Relaxed structures from a DFT study of I on Ge's site in GeSi (F-43m)

They can include metastable forms and reference structures, such as a clean host or a free molecule. Learned potentials proposed many of the starting structures, and made any amorphous part.

A periodic cell (Ge26ISi27, charge -1, atomic moments summing to 0.8 μB), relaxed in r2SCAN:
54
Lattice="-8.3202 0 8.3202 0 8.3202 8.3202 -8.3202 8.3202 0" pbc="T T T"
Ge -2.778 2.761 0.049
Ge -5.526 2.794 2.768
Ge -11.119 8.337 2.838
Si -6.922 6.93 4.129
Si -4.129 4.178 4.157
Si -9.678 9.724 4.165
Ge -8.248 2.76 5.519
Ge -5.53 5.554 5.539
Ge -13.777 8.34 5.491
Ge -8.301 8.306 5.534
Ge -2.776 8.283 5.522
Ge -5.526 11.06 5.538
Ge -11.052 11.118 5.556
Si -6.912 4.16 6.913
Si -9.695 6.931 6.916
Si -4.149 6.937 6.933
Si -12.444 9.724 6.929
Si -6.927 9.708 6.925
Si -9.667 12.524 6.946
I -0.292 8.055 8.027
Ge -8.306 5.534 8.303
Ge -11.076 8.307 8.309
Ge -5.539 8.315 8.322
Ge -13.847 11.097 8.307
Ge -8.296 11.098 8.314
Ge -11.125 13.832 8.325
Si -9.696 4.159 9.699
Si -12.48 6.932 9.69
Si -6.909 6.911 9.702
Si -9.685 9.709 9.685
Si -4.159 9.702 9.728
Si -12.471 12.447 9.709
Si -6.919 12.516 9.69
Si -15.161 9.799 9.76
Si -9.902 15.119 9.902
Ge -11.068 5.558 11.079
Ge -13.861 8.309 11.072
Ge -8.29 8.313 11.074
Ge -16.617 11.096 11.08
Ge -11.075 11.057 11.086
Ge -13.839 13.842 11.094
Ge -8.31 13.839 11.098
Si -9.68 6.941 12.468
Si -12.47 9.679 12.464
Si -6.889 9.704 12.455
Si -9.691 12.436 12.488
Si -15.225 12.451 12.465
Si -12.442 15.227 12.493
Ge -16.607 13.837 13.814
Ge -11.063 13.824 13.871
Si -10.453 10.495 14.486
Si -15.035 15.133 15.038
Si -12.447 12.44 15.245
Ge -13.837 13.846 16.62

A periodic cell (Ge26ISi27, charge -2, atomic moments summing to 0.5 μB), relaxed in r2SCAN:
54
Lattice="-8.3202 0 8.3202 0 8.3202 8.3202 -8.3202 8.3202 0" pbc="T T T"
Ge -2.694 2.719 0.089
Ge -0.097 2.727 2.69
Ge -5.576 2.857 2.76
Si -6.98 7.02 4.093
Si -4.189 4.253 4.167
Si -9.787 9.735 4.164
Ge -5.538 5.705 5.521
Ge -8.36 8.361 5.535
Ge -5.563 0.195 5.552
Ge -8.314 2.822 5.633
Ge -2.782 2.866 5.563
Si -6.915 4.305 6.898
Si -9.739 6.971 6.925
Si -6.946 9.731 6.931
Si -9.698 12.567 6.944
Si -4.108 7.021 6.959
Si -12.489 9.828 6.962
I -8.15 15.383 8.113
Ge -5.648 2.83 8.308
Ge -8.351 5.598 8.331
Ge -11.127 8.367 8.306
Ge -5.551 8.357 8.341
Ge -8.334 11.13 8.309
Ge -2.864 5.512 8.367
Si -15.687 9.758 9.287
Si -12.563 7.008 9.665
Si -6.943 6.968 9.721
Si -9.722 9.746 9.703
Si -12.544 12.446 9.722
Si -6.96 12.557 9.675
Si -9.768 4.268 9.755
Si -4.176 9.726 9.769
Si -9.934 15.178 9.92
Ge -14.079 8.466 10.885
Ge -5.598 5.514 11.093
Ge -11.145 5.678 11.119
Ge -8.327 8.363 11.105
Ge -11.135 11.073 11.12
Ge -8.379 13.829 11.166
Ge -11.248 16.592 11.241
Si -15.274 12.334 12.362
Si -9.694 7.008 12.537
Si -12.488 9.597 12.465
Si -6.977 9.816 12.47
Si -9.734 12.444 12.527
Si -12.662 15.168 12.647
Ge -8.293 5.432 13.702
Ge -13.842 11.043 13.831
Ge -11.104 13.833 13.899
Ge -10.91 8.468 14.052
Si -14.54 14.687 14.512
Si -12.364 12.325 15.263
Si -9.289 9.743 15.68
Ge -13.725 13.748 16.587

A periodic cell (Ge26ISi27, atomic moments summing to 0.4 μB), relaxed in r2SCAN:
54
Lattice="-8.3202 0 8.3202 0 8.3202 8.3202 -8.3202 8.3202 0" pbc="T T T"
Ge -2.795 2.768 0.042
Ge -2.82 0.01 2.817
Ge -5.539 2.783 2.759
Ge -0.009 2.775 2.77
Ge -5.508 8.264 2.787
Si -4.143 4.16 4.148
Si -6.93 6.913 4.143
Si -9.694 9.695 4.162
Ge -5.483 0.012 5.48
Ge -8.258 2.771 5.502
Ge -5.53 5.535 5.537
Ge -8.303 8.301 5.534
Ge -2.76 8.262 5.535
Ge -11.073 11.096 5.538
Ge -5.529 11.061 5.547
Si -6.928 4.16 6.911
Si -9.699 6.929 6.911
Si -4.162 6.931 6.926
Si -12.449 9.696 6.92
Si -6.93 9.7 6.922
Si -9.686 12.486 6.932
Ge -5.52 2.778 8.283
Ge -8.311 5.54 8.3
Ge -2.804 5.517 8.303
Ge -11.075 8.301 8.307
Ge -5.545 8.311 8.316
Ge -8.302 11.086 8.307
Si -9.701 4.16 9.683
Si -12.467 6.917 9.684
Si -6.915 6.912 9.697
Si -9.687 9.699 9.682
Si -4.17 9.703 9.713
Si -12.461 12.451 9.713
Si -6.928 12.502 9.685
Si -15.104 9.801 9.823
Si -9.908 15.11 9.902
Ge -11.073 5.536 11.081
Ge -8.296 8.309 11.068
Ge -11.062 11.06 11.082
Ge -13.846 13.846 11.085
Ge -8.304 13.843 11.085
Si -6.906 9.703 12.448
Si -9.688 6.933 12.453
Si -12.45 9.698 12.481
Si -15.22 12.453 12.472
Si -9.694 12.453 12.477
Si -12.455 15.219 12.485
Ge -8.315 5.515 13.813
Ge -11.067 13.832 13.864
Si -10.465 10.501 14.473
Si -15.036 15.111 15.037
Si -12.454 12.453 15.237
I -8.377 8.364 16.518
Ge -13.845 13.842 16.632

A periodic cell (Ge26ISi27, atomic moments summing to 1.2 μB), relaxed in r2SCAN:
54
Lattice="-8.3202 0 8.3202 0 8.3202 8.3202 -8.3202 8.3202 0" pbc="T T T"
Ge -2.796 2.808 0.047
Ge -2.813 0.035 2.832
Ge -5.538 2.796 2.754
Si -4.139 4.173 4.149
Si -6.933 6.937 4.136
Si -9.687 9.729 4.162
Ge -5.46 0.036 5.479
Ge -8.246 2.802 5.503
Ge -5.535 5.554 5.529
Ge -8.311 8.315 5.531
Ge -2.814 8.267 5.48
Ge -11.059 11.123 5.55
Si -6.912 4.179 6.924
Si -9.699 6.933 6.912
Si -4.158 6.933 6.934
Si -12.447 9.73 6.921
Si -6.925 9.709 6.918
Si -9.672 12.524 6.942
I -0.181 7.993 8.133
Ge -5.525 2.787 8.294
Ge -2.807 5.51 8.318
Ge -8.307 5.553 8.303
Ge -11.079 8.318 8.299
Ge -5.543 8.318 8.313
Ge -8.305 11.095 8.304
Si -9.685 4.178 9.697
Si -12.474 6.94 9.678
Si -6.912 6.926 9.701
Si -9.692 9.712 9.685
Si -4.166 9.707 9.708
Si -12.482 12.452 9.702
Si -6.933 12.509 9.679
Si -15.14 9.847 9.782
Si -9.936 15.109 9.918
Ge -8.313 2.784 11.082
Ge -11.08 5.555 11.074
Ge -13.877 8.301 11.055
Ge -8.3 8.32 11.07
Ge -11.088 11.063 11.083
Ge -13.849 13.847 11.084
Ge -8.314 13.847 11.097
Si -12.498 9.677 12.44
Si -6.904 9.707 12.447
Si -9.679 6.935 12.456
Si -15.234 12.456 12.452
Si -9.698 12.458 12.465
Si -12.456 15.236 12.478
Ge -8.297 5.514 13.81
Ge -13.853 11.068 13.846
Ge -11.073 13.836 13.86
Si -10.162 10.184 14.774
Si -15.022 15.121 15.003
Si -12.473 12.466 15.237
Ge -13.841 13.854 16.619

A periodic cell (Ge63ISi64, charge +3), relaxed in r2SCAN:
128
Lattice="-11.0936 0 11.0936 0 11.0936 11.0936 -11.0936 11.0936 0" pbc="T T T"
Ge -2.829 2.828 0.029
Ge -5.548 5.553 0.015
Ge -8.276 8.275 0.052
Ge -2.813 0.037 2.813
Ge -5.553 2.774 2.778
Ge -0.035 2.824 2.825
Ge -8.306 5.525 2.784
Ge -2.781 5.543 2.78
Ge -11.036 8.274 2.818
Ge -5.534 8.298 2.787
Ge -8.264 11.037 2.829
Si -4.159 4.151 4.159
Si -6.928 6.92 4.164
Si -9.703 9.706 4.207
Si -12.47 12.473 4.193
Ge -5.547 0.016 5.544
Ge -8.314 2.776 5.537
Ge -5.545 5.53 5.546
Ge -11.075 5.554 5.544
Ge -0.017 5.553 5.545
Ge -2.787 8.3 5.533
Ge -5.547 11.074 5.544
Ge -13.863 8.331 5.553
Ge -8.304 8.299 5.56
Ge -11.088 11.093 5.576
Ge -13.871 13.868 5.555
Ge -8.323 13.872 5.558
Si -6.933 4.152 6.932
Si -9.708 6.935 6.942
Si -4.162 6.922 6.929
Si -12.479 9.707 6.946
Si -6.935 9.708 6.937
Si -15.249 12.475 6.937
Si -9.7 12.487 6.946
Si -12.474 15.249 6.932
Ge -8.28 0.038 8.275
Ge -11.061 2.829 8.261
Ge -5.539 2.774 8.314
Ge -8.312 5.543 8.312
Ge -2.784 5.526 8.308
Ge -13.868 5.569 8.317
Ge -16.633 8.331 8.323
Ge -11.087 8.323 8.323
Ge -5.557 8.3 8.306
Ge -0.053 8.275 8.273
Ge -2.831 11.042 8.26
Ge -13.862 11.095 8.324
Ge -8.32 11.088 8.32
Ge -11.096 13.864 8.321
Ge -5.563 13.873 8.318
Ge -8.325 16.634 8.322
Si -9.717 4.193 9.713
Si -6.943 6.936 9.707
Si -12.484 6.952 9.703
Si -15.241 9.708 9.706
Si -9.71 9.715 9.708
Si -4.202 9.709 9.704
Si -17.995 12.474 9.714
Si -12.479 12.482 9.708
Si -6.946 12.487 9.699
Si -15.254 15.25 9.711
Si -9.704 15.243 9.703
Si -12.48 17.985 9.706
Ge -2.817 8.276 11.041
I -11.099 0.069 11.082
Ge -8.268 2.825 11.059
Ge -11.095 5.577 11.091
Ge -5.546 5.553 11.076
Ge -13.864 8.323 11.098
Ge -8.325 8.324 11.086
Ge -16.613 11.094 11.096
Ge -11.095 11.096 11.091
Ge -5.575 11.094 11.087
Ge -13.866 13.864 11.089
Ge -8.322 13.864 11.095
Ge -11.093 16.611 11.092
Si -12.473 4.192 12.468
Si -15.244 6.935 12.478
Si -9.706 6.952 12.48
Si -17.981 9.706 12.482
Si -12.478 9.715 12.475
Si -6.947 9.708 12.477
Si -15.242 12.487 12.484
Si -9.71 12.481 12.475
Si -4.192 12.475 12.468
Si -12.484 15.243 12.481
Si -6.932 15.248 12.473
Si -18.001 15.288 12.5
Si -15.272 18.013 12.498
Si -9.705 17.982 12.479
Si -20.567 12.695 12.714
Si -12.688 20.572 12.695
Ge -8.322 5.566 13.863
Ge -11.1 8.324 13.86
Ge -5.556 8.33 13.86
Ge -13.867 11.088 13.863
Ge -8.325 11.096 13.859
Ge -16.627 13.873 13.862
Ge -11.091 13.864 13.862
Ge -13.863 16.634 13.86
Si -12.479 6.936 15.242
Si -15.25 9.708 15.248
Si -9.708 9.708 15.236
Si -12.487 12.487 15.237
Si -6.939 12.475 15.246
Si -18.003 12.513 15.276
Si -9.712 15.248 15.251
Si -20.779 15.287 15.278
Si -15.259 15.269 15.253
Si -18.027 18.039 15.252
Si -12.501 18.013 15.27
Si -15.274 20.789 15.271
Ge -8.325 8.331 16.629
Ge -11.099 11.094 16.608
Ge -13.866 13.874 16.621
Ge -16.642 16.654 16.637
Si -12.482 9.709 17.98
Si -15.28 12.515 17.997
Si -9.718 12.475 17.99
Si -18.026 15.269 18.02
Si -12.506 15.29 17.995
Si -20.781 18.013 18.006
Si -15.258 18.04 18.022
Si -18.008 20.79 18.004
Si -12.716 12.702 20.56
Si -20.59 20.576 20.588
Si -15.283 15.29 20.772
Si -18.01 18.014 20.778

A periodic cell (Ge63ISi64, charge +1), relaxed in r2SCAN:
128
Lattice="-11.0936 0 11.0936 0 11.0936 11.0936 -11.0936 11.0936 0" pbc="T T T"
Ge -2.799 2.806 0.046
Ge -5.54 5.536 0.009
Ge -8.27 8.275 0.024
Ge -2.828 0.035 2.833
Ge -5.558 2.776 2.785
Ge -0.027 2.827 2.826
Ge -8.317 5.543 2.776
Ge -2.777 5.554 2.784
Ge -11.069 8.276 2.822
Ge -5.542 8.313 2.777
Ge -8.277 11.064 2.816
Si -4.16 4.159 4.162
Si -6.933 6.933 4.16
Si -9.712 9.713 4.182
Si -12.481 12.487 4.186
Ge -8.307 2.776 5.535
Ge -5.546 5.545 5.547
Ge -13.861 8.316 5.55
Ge -8.316 8.314 5.55
Ge -2.772 8.308 5.542
Ge -2.781 2.779 5.561
Ge -11.084 5.536 5.553
Ge -11.096 11.096 5.566
Ge -5.536 11.075 5.557
Ge -8.312 13.863 5.558
Ge -11.087 16.632 5.553
Si -6.931 4.159 6.934
Si -9.706 6.934 6.935
Si -4.158 6.932 6.934
Si -12.484 9.704 6.942
Si -6.933 9.704 6.939
Si -15.254 12.477 6.933
Si -9.702 12.485 6.944
Si -12.478 15.255 6.937
Ge -8.261 0.035 8.266
Ge -11.047 2.806 8.293
Ge -13.86 5.543 8.326
Ge -2.776 5.541 8.318
Ge -8.309 5.554 8.316
Ge -16.637 8.316 8.324
Ge -11.088 8.32 8.322
Ge -5.551 8.308 8.32
Ge -0.022 8.271 8.27
Ge -2.795 11.047 8.297
Ge -13.866 11.096 8.321
Ge -8.318 11.09 8.323
Ge -16.625 13.873 8.313
Ge -11.096 13.866 8.323
Ge -5.541 13.862 8.328
Ge -8.317 16.636 8.326
Si -9.7 4.191 9.713
Si -12.482 6.941 9.705
Si -6.927 6.929 9.717
Si -15.246 9.704 9.703
Si -9.704 9.707 9.71
Si -4.183 9.703 9.716
Si -18.001 12.488 9.705
Si -12.478 12.479 9.708
Si -6.936 12.484 9.707
Si -9.703 15.249 9.706
Si -15.25 15.256 9.709
Si -12.479 18.015 9.708
Ge -8.267 2.827 11.064
Ge -11.09 5.566 11.097
Ge -13.865 8.32 11.098
Ge -8.316 8.318 11.094
Ge -2.823 8.27 11.07
I -22.166 11.1 11.115
Ge -16.622 11.096 11.091
Ge -11.09 11.092 11.096
Ge -5.56 11.094 11.1
Ge -13.863 13.867 11.09
Ge -8.32 13.865 11.098
Ge -16.635 16.632 11.101
Ge -11.094 16.628 11.093
Si -12.473 4.19 12.487
Si -15.251 6.934 12.479
Si -9.698 6.941 12.488
Si -18.004 9.712 12.475
Si -12.476 9.707 12.482
Si -6.935 9.702 12.488
Si -15.243 12.485 12.483
Si -9.703 12.479 12.483
Si -4.182 12.482 12.489
Si -12.481 15.249 12.484
Si -18.005 15.269 12.498
Si -6.934 15.252 12.482
Si -15.266 18.007 12.491
Si -9.709 18.016 12.477
Si -20.56 12.745 12.718
Si -12.778 20.537 12.768
Ge -11.093 8.318 13.871
Ge -13.863 11.09 13.868
Ge -8.317 11.092 13.87
Ge -16.63 13.863 13.873
Ge -11.088 13.865 13.867
Ge -19.409 16.643 13.872
Ge -13.861 16.636 13.87
Ge -16.634 19.413 13.869
Si -12.48 12.484 15.25
Si -12.47 6.929 15.259
Si -15.247 9.704 15.253
Si -9.699 9.702 15.251
Si -18.002 12.487 15.278
Si -6.928 12.471 15.259
Si -20.782 15.27 15.277
Si -15.246 15.255 15.259
Si -9.704 15.252 15.252
Si -18.022 18.032 15.258
Si -12.482 18.006 15.275
Si -15.264 20.793 15.274
Ge -11.087 11.094 16.625
Ge -13.859 13.863 16.645
Ge -16.635 16.639 16.645
Ge -19.411 19.413 16.646
Ge -16.635 22.173 16.645
Si -12.47 9.704 18.003
Si -15.256 12.486 18.024
Si -9.698 12.482 18.003
Si -18.02 15.255 18.035
Si -12.48 15.261 18.023
Si -20.788 18.006 18.014
Si -15.247 18.028 18.032
Si -18.007 20.793 18.016
Si -20.512 20.539 20.505
Si -12.659 12.675 20.621
Si -15.256 15.261 20.8
Si -18.005 18.007 20.798

A periodic cell (Ge63ISi64, charge -2, atomic moments summing to 0.5 μB), relaxed in r2SCAN:
128
Lattice="-11.0936 0 11.0936 0 11.0936 11.0936 -11.0936 11.0936 0" pbc="T T T"
Ge -2.829 0.058 2.835
Ge -5.544 2.766 2.79
Si -6.944 6.939 4.149
Si -9.731 9.733 4.097
Si -4.161 4.175 4.168
Si -12.463 12.509 4.161
Ge -5.543 5.566 5.55
Ge -8.338 8.346 5.507
Ge -11.103 11.078 5.535
Ge -8.312 13.806 5.513
Ge -11.092 16.557 5.498
Ge -8.302 2.765 5.55
Ge -2.783 2.768 5.552
Ge -2.752 8.345 5.593
Ge -5.54 11.09 5.554
Si -6.925 4.175 6.933
Si -9.705 6.943 6.905
Si -12.486 9.692 6.93
Si -6.923 9.689 6.927
Si -15.267 12.461 6.921
Si -9.709 12.457 6.928
Si -12.487 15.239 6.941
Si -4.143 6.937 6.951
Ge -8.256 0.056 8.264
Ge -5.541 2.768 8.312
Ge -8.29 5.602 8.302
Ge -11.089 8.309 8.316
Ge -5.501 8.346 8.341
Ge -13.875 11.079 8.312
Ge -8.309 11.075 8.316
Ge -11.093 13.845 8.32
Ge -5.504 13.807 8.322
Ge -13.846 16.644 8.342
Ge -8.295 16.565 8.305
Ge -11.069 2.763 8.396
Si -9.665 4.22 9.676
Si -12.479 6.929 9.708
Si -6.898 6.948 9.715
Si -15.257 9.692 9.701
Si -9.698 9.696 9.707
Si -4.092 9.732 9.735
Si -18.025 12.509 9.723
Si -12.481 12.46 9.706
Si -6.919 12.456 9.714
Si -15.247 15.24 9.702
Si -9.704 15.226 9.715
Si -12.459 18.048 9.728
Ge -13.792 2.763 11.117
Ge -8.378 2.769 11.082
Ge -11.089 5.546 11.098
Ge -13.872 8.309 11.098
Ge -8.307 8.312 11.102
Ge -16.652 11.078 11.085
Ge -11.089 11.076 11.098
Ge -5.527 11.077 11.11
Ge -13.867 13.845 11.094
Ge -8.309 13.842 11.102
Ge -16.691 16.555 11.097
Ge -11.092 16.622 11.096
Ge -5.485 16.552 11.099
Ge -13.999 19.274 11.136
I -11.085 20.935 11.108
Si -21.165 12.52 12.115
Si -12.512 4.22 12.521
Si -15.283 6.944 12.483
Si -9.698 6.927 12.489
Si -18.09 9.733 12.457
Si -12.481 9.697 12.489
Si -6.917 9.691 12.497
Si -15.258 12.457 12.479
Si -9.697 12.46 12.491
Si -4.155 12.508 12.47
Si -18.067 15.188 12.48
Si -12.472 15.226 12.484
Si -6.932 15.239 12.493
Si -15.331 17.903 12.508
Si -9.722 18.043 12.466
Si -12.906 20.411 12.911
Ge -19.618 11.187 13.662
Ge -11.105 2.771 13.809
Ge -13.886 5.602 13.897
Ge -16.68 8.348 13.851
Ge -11.085 8.313 13.879
Ge -13.87 11.076 13.88
Ge -8.303 11.076 13.884
Ge -16.673 13.805 13.876
Ge -11.085 13.841 13.879
Ge -19.414 16.609 13.867
Ge -13.883 16.565 13.891
Ge -8.333 16.642 13.854
Ge -16.632 19.373 13.877
Ge -11.13 19.271 14.007
Si -18.1 12.379 15.18
Si -20.802 15.189 15.216
Si -12.472 6.948 15.289
Si -15.259 9.69 15.266
Si -9.689 9.691 15.27
Si -12.471 12.456 15.271
Si -6.911 12.457 15.275
Si -15.265 15.175 15.275
Si -9.693 15.238 15.256
Si -12.5 17.9 15.342
Si -18.022 17.999 15.259
Si -15.24 20.778 15.252
Ge -16.634 16.597 16.647
Ge -19.404 19.372 16.648
Ge -13.864 19.374 16.645
Ge -16.634 22.116 16.646
Ge -11.076 11.076 16.661
Ge -13.865 13.807 16.684
Ge -11.088 16.551 16.702
Si -9.716 12.507 18.034
Si -18.005 15.175 18.015
Si -20.773 17.903 17.951
Si -15.246 18 18.035
Si -18.028 20.778 18.038
Si -12.452 9.731 18.095
Si -15.171 12.382 18.11
Si -12.468 15.182 18.082
Ge -22.143 19.275 19.283
Ge -13.855 16.606 19.425
Ge -16.636 19.374 19.416
Ge -13.655 11.181 19.626
Si -20.376 20.419 20.384
Si -15.199 15.182 20.812
Si -17.939 17.901 20.782
Si -12.099 12.504 21.183
Ge -19.275 19.271 22.151

A periodic cell (Ge63ISi64, charge +2, atomic moments summing to 0.4 μB), relaxed in r2SCAN:
128
Lattice="-11.0936 0 11.0936 0 11.0936 11.0936 -11.0936 11.0936 0" pbc="T T T"
Ge -2.821 2.821 0.035
Ge -5.544 5.542 0.007
Ge -8.274 8.275 0.031
Ge -2.833 0.038 2.83
Ge -5.558 2.778 2.78
Ge -0.037 2.823 2.82
Ge -8.315 5.539 2.778
Ge -2.783 5.551 2.781
Ge -11.062 8.275 2.821
Ge -5.541 8.308 2.781
Ge -8.28 11.05 2.814
Si -4.162 4.157 4.16
Si -6.933 6.929 4.162
Si -9.713 9.708 4.191
Si -12.48 12.48 4.189
Ge -5.548 0.004 5.546
Ge -8.313 2.779 5.535
Ge -11.086 5.542 5.55
Ge -5.547 5.54 5.547
Ge -0.008 5.543 5.544
Ge -2.782 8.308 5.538
Ge -5.547 11.078 5.546
Ge -2.782 2.778 5.557
Ge -13.866 8.324 5.55
Ge -8.313 8.309 5.554
Ge -11.095 11.094 5.568
Ge -8.323 13.866 5.555
Si -6.934 4.157 6.932
Si -9.711 6.934 6.935
Si -4.162 6.929 6.932
Si -12.485 9.706 6.942
Si -6.937 9.708 6.936
Si -15.254 12.476 6.934
Si -9.706 12.485 6.943
Si -12.478 15.254 6.934
Ge -8.265 0.038 8.261
Ge -11.059 2.82 8.272
Ge -5.537 2.778 8.312
Ge -2.78 5.538 8.314
Ge -13.868 5.558 8.319
Ge -8.312 5.552 8.311
Ge -16.638 8.324 8.322
Ge -11.09 8.322 8.32
Ge -5.555 8.308 8.312
Ge -0.035 8.274 8.27
Ge -2.816 11.049 8.278
Ge -13.867 11.096 8.321
Ge -8.323 11.089 8.32
Ge -11.098 13.867 8.322
Ge -5.558 13.867 8.32
Ge -8.324 16.636 8.322
Si -9.712 4.193 9.709
Si -12.485 6.948 9.703
Si -6.937 6.934 9.71
Si -15.246 9.706 9.703
Si -9.711 9.712 9.708
Si -4.193 9.708 9.711
Si -17.999 12.48 9.707
Si -12.481 12.482 9.707
Si -6.946 12.486 9.703
Si -9.706 15.249 9.704
Si -15.254 15.255 9.709
Si -12.479 18.005 9.709
I -11.094 0.047 11.093
Ge -8.274 2.823 11.057
Ge -5.551 5.542 11.086
Ge -11.095 5.571 11.092
Ge -13.868 8.322 11.097
Ge -8.323 8.322 11.087
Ge -2.825 8.273 11.06
Ge -16.62 11.094 11.092
Ge -11.095 11.096 11.092
Ge -5.571 11.095 11.092
Ge -13.867 13.867 11.089
Ge -8.323 13.868 11.096
Ge -11.095 16.623 11.093
Si -12.478 4.193 12.476
Si -15.253 6.934 12.476
Si -9.706 6.948 12.482
Si -17.997 9.708 12.475
Si -12.48 9.712 12.477
Si -6.945 9.706 12.482
Si -15.246 12.486 12.481
Si -9.709 12.482 12.478
Si -4.192 12.48 12.477
Si -12.484 15.249 12.481
Si -18.01 15.275 12.496
Si -6.936 15.254 12.477
Si -15.277 18.006 12.491
Si -9.711 18.005 12.476
Si -20.586 12.706 12.695
Si -12.75 20.558 12.745
Ge -8.324 5.557 13.864
Ge -11.101 8.322 13.865
Ge -5.552 8.324 13.863
Ge -13.868 11.089 13.864
Ge -8.323 11.096 13.864
Ge -16.633 13.866 13.865
Ge -11.091 13.867 13.864
Ge -13.866 16.636 13.864
Si -9.706 9.706 15.242
Si -12.485 12.486 15.241
Si -12.478 6.934 15.251
Si -15.252 9.708 15.25
Si -18.01 12.499 15.272
Si -6.936 12.476 15.251
Si -20.785 15.275 15.272
Si -15.258 15.262 15.253
Si -9.711 15.254 15.251
Si -18.029 18.034 15.252
Si -12.494 18.006 15.275
Si -15.278 20.792 15.276
Ge -8.325 8.324 16.635
Ge -11.096 11.095 16.615
Ge -13.868 13.867 16.629
Ge -16.643 16.647 16.638
Si -12.477 9.708 17.993
Si -15.273 12.5 18.008
Si -9.71 12.48 17.994
Si -18.028 15.262 18.024
Si -12.5 15.275 18.007
Si -20.79 18.007 18.005
Si -15.257 18.035 18.024
Si -18.006 20.792 18.003
Si -20.538 20.559 20.531
Si -12.688 12.693 20.593
Si -15.273 15.275 20.781
Si -18.006 18.006 20.787

A periodic cell (Ge63ISi64, charge +3), relaxed in r2SCAN:
128
Lattice="-11.0936 0 11.0936 0 11.0936 11.0936 -11.0936 11.0936 0" pbc="T T T"
Ge -2.826 2.827 0.038
Ge -5.552 5.551 0.014
Ge -8.278 8.276 0.047
Ge -2.824 0.049 2.823
Ge -5.553 2.78 2.779
Ge -0.041 2.827 2.826
Ge -8.309 5.534 2.783
Ge -2.782 5.552 2.78
Ge -11.046 8.279 2.814
Ge -5.539 8.309 2.782
Ge -8.277 11.05 2.816
Si -4.159 4.157 4.158
Si -6.93 6.928 4.162
Si -9.707 9.709 4.196
Si -12.472 12.476 4.195
Ge -5.546 0.021 5.544
Ge -8.313 2.778 5.541
Ge -5.546 5.54 5.546
Ge -0.017 5.55 5.55
Ge -11.077 5.552 5.54
Ge -2.784 8.309 5.537
Ge -5.548 11.082 5.544
Ge -2.781 2.779 5.553
Ge -13.864 8.327 5.556
Ge -8.308 8.309 5.556
Ge -11.09 11.093 5.571
Ge -8.321 13.869 5.557
Si -6.934 4.158 6.932
Si -9.709 6.937 6.938
Si -4.162 6.928 6.93
Si -12.48 9.706 6.943
Si -6.937 9.711 6.937
Si -15.247 12.477 6.94
Si -9.702 12.484 6.941
Si -12.477 15.244 6.938
Ge -8.269 0.047 8.267
Ge -11.057 2.827 8.264
Ge -5.542 2.779 8.312
Ge -2.784 5.534 8.309
Ge -13.868 5.566 8.317
Ge -8.313 5.551 8.312
Ge -16.629 8.327 8.32
Ge -11.09 8.324 8.323
Ge -5.555 8.31 8.308
Ge -0.049 8.275 8.274
Ge -13.863 11.095 8.323
Ge -8.324 11.093 8.322
Ge -2.82 11.053 8.27
Ge -11.093 13.863 8.323
Ge -5.561 13.871 8.317
Ge -8.325 16.634 8.321
Si -9.713 4.191 9.711
Si -12.483 6.945 9.703
Si -6.939 6.938 9.707
Si -15.243 9.705 9.706
Si -9.71 9.711 9.708
Si -4.195 9.711 9.705
Si -17.993 12.476 9.714
Si -12.478 12.48 9.706
Si -6.944 12.485 9.7
Si -15.248 15.243 9.709
Si -9.704 15.245 9.703
Si -12.478 17.987 9.707
Ge -2.817 8.276 11.044
Ge -8.267 2.828 11.054
Ge -11.095 5.572 11.091
Ge -5.542 5.551 11.074
Ge -13.863 8.325 11.096
Ge -8.324 8.324 11.088
Ge -16.616 11.094 11.095
Ge -11.094 11.098 11.091
Ge -5.572 11.094 11.086
Ge -13.863 13.863 11.092
Ge -8.324 13.864 11.092
Ge -11.093 16.617 11.093
Si -12.475 4.194 12.473
Si -15.248 6.938 12.475
Si -9.707 6.946 12.479
Si -17.991 9.71 12.478
Si -12.477 9.712 12.475
Si -6.945 9.707 12.476
Si -15.244 12.483 12.483
Si -9.709 12.48 12.476
Si -4.195 12.476 12.469
Si -12.482 15.244 12.481
Si -6.938 15.245 12.475
Si -18 15.284 12.502
Si -15.272 18.012 12.498
Si -9.708 17.988 12.478
Si -20.586 12.702 12.695
Si -12.709 20.579 12.706
Ge -8.321 5.566 13.864
Ge -11.098 8.325 13.861
Ge -5.559 8.327 13.861
Ge -13.865 11.092 13.862
Ge -8.325 11.096 13.86
Ge -16.627 13.87 13.864
Ge -11.092 13.864 13.862
Ge -13.863 16.634 13.86
Si -12.478 6.937 15.246
Si -15.249 9.71 15.247
Si -9.708 9.707 15.239
Si -12.486 12.485 15.24
Si -6.941 12.478 15.244
Si -9.709 15.245 15.248
Si -18.008 12.505 15.27
Si -20.777 15.282 15.276
Si -15.256 15.264 15.252
Si -18.025 18.032 15.254
Si -12.501 18.013 15.269
Si -15.276 20.781 15.274
Ge -8.324 8.328 16.626
Ge -11.098 11.095 16.611
Ge -13.868 13.872 16.623
Ge -16.642 16.647 16.637
Si -12.479 9.711 17.988
Si -15.275 12.506 18.003
Si -9.717 12.475 17.991
Si -18.027 15.264 18.022
Si -12.504 15.284 17.997
Si -20.78 18.012 18.006
Si -15.258 18.031 18.02
Si -18.004 20.782 18
Si -12.696 12.699 20.584
Si -20.572 20.576 20.569
Si -15.279 15.282 20.774
Si -18.009 18.013 20.776
I -22.181 22.181 22.178
